Triclinic YTaBr2Cl6 from first principles

YTaBr2Cl6 was derived from YTaCl8 (P2; itself made from HfCl4 by substitution) by replacing 25% of the Cl by Br in an ordered pattern.

Method
VASP relaxed the cell in PBE+D3(BJ), with PBE PAW potentials (Cl, Br, Y_sv, Ta_pv), a 450 eV cutoff, Gaussian smearing of 0.02 eV. That geometry also served for the hybrid HSE06@PBE (GPAW).

Computing times, on virtual CPUs of a shared server
Method | k-points | One run
PBE+D3(BJ) (VASP) | 4×3×4 | not given
r2SCAN+rVV10 (VASP) | 4×3×4 | not given
HSE06@PBE (GPAW) | 2×2×2 | 74 s on 2 CPUs
One run is the wall time to compute the 10-atom cell from scratch, at fixed geometry with those k-points, plus any analysis of its bands, orbitals and charges, which differs between methods.

The formation energy's elemental references include the Br2 molecule.

Structure
The crystal is triclinic (P1). Its primitive cell in JSON:
{"lattice_angstrom": [[6.3307, -0.0694, 0.2219], [-0.0813, 7.5317, -0.0452], [-1.8355, -0.0163, 6.0856]], "species": ["Br", "Br", "Cl", "Cl", "Cl", "Cl", "Cl", "Cl", "Y", "Ta"], "fractional": [[0.261, 0.6349, 0.2611], [0.7198, 0.11, 0.7916], [0.7523, 0.6154, 0.725], [0.7918, 0.8563, 0.2814], [0.2065, 0.8587, 0.736], [0.2733, 0.1247, 0.2123], [0.7904, 0.4094, 0.2743], [0.2082, 0.4128, 0.7201], [0.496, 0.3199, 0.496], [0.0006, 0.658, 0.502]]}

Stability
At 0 K, the machine-learned potential PET-OMat-S+D3(BJ) finds no imaginary vibration in a supercell of 80 atoms.

Properties
Method | Band gap (eV) | Formation energy (eV/atom) | Volume per atom (Å³)
PBE+D3(BJ) | 1.59 | −1.695 | 29.32
HSE06@PBE | 2.99 | n/a | n/a

In PBE+D3(BJ) the gap is indirect; the valence edge is mainly Br p and Cl p; the conduction edge is mainly Ta d.